Relaxed structures: CaSn2S5

Films of CaSn2S5 were cut with (010) or (110) faces. Each has the bulk's composition, and bare surfaces. Indices refer to the conventional cell of the ordered crystal (P-1). The in-plane lattice was held at the bulk's, and all atoms relaxed.

CaSn2S5 (P-1), relaxed in HSE06:
{"group": "P-1", "cell": {"a": 6.904, "b": 7.137, "c": 9.049, "alpha": 104.5, "beta": 103.44, "gamma": 106.0}, "sites": [["Ca", "2i", 0.3667, 0.6767, 0.196], ["S", "2i", 0.0488, 0.6529, 0.8814], ["S", "2i", 0.101, 0.9119, 0.2462], ["S", "2i", 0.2879, 0.3547, 0.563], ["S", "2i", 0.33, 0.9093, 0.5983], ["S", "2i", 0.383, 0.2508, 0.0325], ["Sn", "1a", 0, 0, 0], ["Sn", "1b", 0, 0, 0.5], ["Sn", "2i", 0.3044, 0.6721, 0.7428]]}

CaSn2S5 (P-1), relaxed in PBEsol:
{"group": "P-1", "cell": {"a": 6.858, "b": 7.099, "c": 8.965, "alpha": 104.87, "beta": 103.21, "gamma": 106.14}, "sites": [["Ca", "2i", 0.3687, 0.6748, 0.1996], ["S", "2i", 0.0486, 0.6486, 0.8826], ["S", "2i", 0.1005, 0.9039, 0.2451], ["S", "2i", 0.2911, 0.3526, 0.5532], ["S", "2i", 0.3356, 0.9096, 0.5947], ["S", "2i", 0.3807, 0.2537, 0.0281], ["Sn", "1a", 0, 0, 0], ["Sn", "1b", 0, 0, 0.5], ["Sn", "2i", 0.3073, 0.6709, 0.7414]]}

CaSn2S5 (P-1), relaxed in r2SCAN:
{"group": "P-1", "cell": {"a": 6.903, "b": 7.156, "c": 9.059, "alpha": 104.72, "beta": 103.2, "gamma": 106.07}, "sites": [["Ca", "2i", 0.3671, 0.6771, 0.1969], ["S", "2i", 0.0454, 0.6507, 0.8786], ["S", "2i", 0.1003, 0.9098, 0.2454], ["S", "2i", 0.2897, 0.3543, 0.5613], ["S", "2i", 0.3311, 0.9081, 0.5972], ["S", "2i", 0.384, 0.2496, 0.0309], ["Sn", "1a", 0, 0, 0], ["Sn", "1b", 0, 0, 0.5], ["Sn", "2i", 0.3049, 0.6716, 0.7421]]}

The (010) surface of CaSn2S5 (P-1), 12.8 Å film, relaxed in HSE06:
32
Lattice="9.0512 -0.0115 0 -1.5927 6.717 0 0 0 23.9268" pbc="T T F"
S 6.635 4.158 5.604
S 2.185 1.655 6.155
S 0.965 4.948 6.802
Ca 7.405 6.439 6.835
S 5.974 0.597 7.318
Sn 3.645 0.243 7.422
Sn 6.408 3.057 7.629
Sn 1.706 3.043 8.215
S 8.531 1.97 8.505
S 4.137 3.713 8.611
S 6.878 5.114 9.32
S 2.75 0.853 9.643
S 1.562 4.044 10.639
Sn -0.189 5.724 10.563
Ca 4.496 5.082 10.98
S 6.308 1.076 11.223
S -0.816 6.319 12.704
Ca 0.995 2.312 12.947
S 3.929 3.35 13.288
Sn 5.68 1.67 13.364
S 2.741 6.541 14.283
S 7.664 2.269 14.606
S 1.354 3.681 15.316
S 6.012 5.413 15.421
Sn 3.785 4.352 15.712
Sn -0.917 4.337 16.298
Sn 3.439 0.435 16.505
S 1.11 0.08 16.609
Ca 7.137 0.944 17.092
S 4.527 2.446 17.125
S 3.306 5.739 17.772
S 7.908 3.225 18.323

The (010) surface of CaSn2S5 (P-1), 12.8 Å film, relaxed in PBEsol:
32
Lattice="8.9651 -0.0002 0 -1.5692 6.6762 0 0 0 23.9268" pbc="T T F"
S 6.764 4.027 5.716
S 2.218 1.576 6.237
S 0.923 4.865 6.908
Ca 7.385 6.363 6.919
Sn 3.675 0.159 7.536
S 6.029 0.504 7.53
Sn 6.443 2.986 7.774
Sn 1.739 2.958 8.309
S 8.52 1.854 8.705
S 4.146 3.701 8.664
S 6.823 5.069 9.38
S 2.816 0.866 9.771
Sn -0.152 5.691 10.636
S 1.626 4.029 10.717
Ca 4.461 5.093 11.009
S 6.313 1.111 11.154
S -0.865 6.247 12.773
Ca 0.987 2.265 12.917
S 3.822 3.33 13.209
Sn 5.6 1.668 13.29
S 2.632 6.492 14.156
S 7.591 2.289 14.547
S 5.894 5.504 15.221
S 1.302 3.657 15.263
Sn 3.709 4.4 15.618
Sn -0.994 4.372 16.153
S 0.988 0.178 16.397
Sn 3.343 0.523 16.391
Ca 7.028 0.995 17.008
S 4.525 2.494 17.018
S 3.231 5.783 17.69
S 7.649 3.332 18.211

The (010) surface of CaSn2S5 (P-1), 12.8 Å film, relaxed in r2SCAN:
32
Lattice="9.0579 0.0061 0 -1.5807 6.7161 0 0 0 23.9268" pbc="T T F"
S 6.7 4.113 5.639
S 2.209 1.627 6.177
S 0.962 4.92 6.846
Ca 7.432 6.426 6.85
S 6.008 0.561 7.366
Sn 3.667 0.206 7.453
Sn 6.45 3.035 7.68
Sn 1.733 3.007 8.257
S 8.569 1.937 8.57
S 4.157 3.729 8.608
S 6.903 5.115 9.343
S 2.788 0.851 9.694
Sn -0.175 5.723 10.601
S 1.587 4.048 10.679
Ca 4.508 5.101 10.977
S 6.341 1.101 11.186
S -0.831 6.307 12.741
Ca 1.002 2.307 12.95
S 3.923 3.36 13.247
Sn 5.685 1.684 13.326
S 2.721 6.557 14.233
S 7.665 2.299 14.584
S 1.353 3.679 15.319
S 5.999 5.476 15.357
Sn 3.777 4.4 15.67
Sn -0.94 4.372 16.247
Sn 3.423 0.485 16.474
S 1.083 0.131 16.561
Ca 7.136 0.988 17.077
S 4.548 2.488 17.081
S 3.3 5.78 17.749
S 7.868 3.301 18.288

The (110) surface of CaSn2S5 (P-1), 7.7 Å film, relaxed in HSE06:
32
Lattice="11.2142 0.0258 0 -0.1791 9.0495 0 0 0 19.6369" pbc="T T F"
S 10.857 4.836 6.444
S 0.477 0.783 6.576
S 7.826 2.191 6.705
S 3.032 6.736 6.794
S 4.467 3.903 7.348
S 6.275 8.535 7.498
Sn 9.044 4.059 7.638
Ca 1.487 3.226 7.807
Sn 1.79 8.517 7.826
Sn 5.703 1.815 8.029
Sn 5.126 6.281 8.058
Ca 9.144 9.031 8.152
S 7.658 5.788 8.622
S 3.321 1.127 8.959
S 0.149 7.341 9.231
S 10.151 2.598 9.344
S 6.233 2.558 10.293
S 4.841 6.838 10.406
S 1.848 4.003 10.678
S 8.546 8.417 11.014
Ca 7.06 5.175 11.485
Sn 10.681 3.341 11.607
Sn -0.137 7.899 11.578
Ca 3.682 1.904 11.83
Sn 3.2 5.663 11.811
Sn 7.34 1.097 11.999
S 9.929 5.671 12.139
S 0.702 1.227 12.289
S 1.957 7.444 12.843
S 8.558 2.965 12.932
S 4.692 4.347 13.061
S 5.526 0.32 13.193

The (110) surface of CaSn2S5 (P-1), 7.7 Å film, relaxed in PBEsol:
32
Lattice="11.1571 -0.0021 0 -0.2005 8.9629 0 0 0 19.6369" pbc="T T F"
S 10.875 4.818 6.53
S 0.4 0.79 6.639
S 7.833 2.122 6.712
S 2.948 6.602 6.806
S 4.403 3.848 7.337
S 6.252 8.421 7.452
Sn 9.044 3.991 7.688
Sn 1.702 8.391 7.847
Ca 1.493 3.185 7.872
Sn 5.679 1.779 8.008
Sn 5.081 6.207 8.054
Ca 9.049 8.843 8.191
S 7.656 5.761 8.628
S 3.291 1.094 8.962
S 0.08 7.165 9.243
S 10.133 2.482 9.366
S 6.154 2.584 10.271
S 4.85 6.866 10.394
S 1.839 3.974 10.675
S 8.431 8.268 11.009
Ca 7.037 5.186 11.446
Sn 10.608 3.287 11.629
Sn -0.152 7.823 11.583
Ca 3.637 1.883 11.765
Sn 3.227 5.64 11.79
Sn 7.243 1.075 11.949
S 9.834 5.608 12.184
S 0.727 1.22 12.3
S 1.981 7.429 12.83
S 8.454 2.945 12.925
S 4.73 4.278 12.998
S 5.412 0.248 13.107

The (110) surface of CaSn2S5 (P-1), 7.7 Å film, relaxed in r2SCAN:
32
Lattice="11.2351 0.0078 0 -0.194 9.0558 0 0 0 19.6369" pbc="T T F"
S 10.905 4.838 6.473
S 0.46 0.783 6.588
S 7.855 2.185 6.693
S 3.004 6.72 6.795
S 4.457 3.893 7.337
S 6.28 8.525 7.474
Sn 9.081 4.046 7.653
Ca 1.497 3.219 7.83
Sn 1.758 8.506 7.831
Sn 5.714 1.806 8.012
Sn 5.126 6.276 8.044
Ca 9.137 8.994 8.159
S 7.688 5.79 8.621
S 3.326 1.104 8.968
S 0.122 7.318 9.242
S 10.169 2.559 9.358
S 6.236 2.574 10.279
S 4.855 6.863 10.395
S 1.845 4.021 10.669
S 8.523 8.399 11.016
Ca 7.075 5.194 11.478
Sn 10.692 3.327 11.625
Sn -0.15 7.905 11.593
Ca 3.673 1.906 11.807
Sn 3.218 5.676 11.806
Sn 7.324 1.087 11.984
S 9.931 5.664 12.163
S 0.713 1.233 12.3
S 1.973 7.461 12.842
S 8.551 2.948 12.943
S 4.711 4.342 13.049
S 5.501 0.295 13.164
